Relaxed structures: Sb3GaSe2Te4

Sheets with different numbers of (100) layers were taken from layered Sb3GaSe2Te4, stacked as in the bulk. Indices refer to the conventional cell of the ordered crystal (Cm). Each sheet stands free in vacuum, and its atoms and in-plane lattice relaxed.

Sb3GaSe2Te4 (Cm), relaxed in PBE+D3(BJ) (VASP):
{"group": "Cm", "cell": {"a": 19.473, "b": 4.123, "c": 7.136, "beta": 96.61}, "sites": [["Ga", "2a", 0.1595, 0, 0.0487], ["Sb", "2a", 0.1578, 0.5, 0.5548], ["Sb", "2a", 0.3377, 0.5, 0.9477], ["Sb", "2a", 0.3398, 0, 0.4436], ["Se", "2a", 0.2449, 0.5, 0.2308], ["Se", "2a", 0.2458, 0, 0.772], ["Te", "2a", 0.0741, 0, 0.3434], ["Te", "2a", 0.0785, 0.5, 0.8769], ["Te", "2a", 0.4306, 0, 0.1436], ["Te", "2a", 0.4314, 0.5, 0.6386]]}

A sheet of Sb3GaSe2Te4 (Cm), 1 layer, relaxed in PBE+D3(BJ) (VASP):
10
Lattice="4.1093 0 0 0 7.0977 0 0 0 19.91" pbc="T T F"
Te 0 4.825 6.489
Te 2.055 1.038 6.575
Ga 0 0.011 8.119
Sb 2.055 3.508 8.107
Se 0 2.158 9.847
Se 2.055 6.007 9.804
Sb 2.055 1.121 11.639
Sb 0 4.715 11.61
Te 2.055 3.554 13.391
Te 0 7.013 13.437

A sheet of Sb3GaSe2Te4 (Cm), 2 layers, relaxed in PBE+D3(BJ) (VASP):
20
Lattice="4.1172 0 0 0 7.1125 0 0 0 29.5822" pbc="T T F"
Te 0 4.843 6.474
Te 2.059 1.034 6.556
Ga 0 0.013 8.109
Sb 2.059 3.511 8.077
Se 0 2.149 9.797
Se 2.059 6.007 9.791
Sb 2.059 1.117 11.579
Sb 0 4.707 11.615
Te 2.059 3.529 13.398
Te 0 7.04 13.382
Te 2.059 5.941 16.184
Te 0 2.167 16.273
Ga 2.059 1.122 17.825
Sb 0 4.634 17.814
Se 0 0.028 19.498
Se 2.059 3.296 19.547
Sb 0 2.247 21.33
Sb 2.059 5.851 21.307
Te 2.059 1.044 23.126
Te 0 4.682 23.078
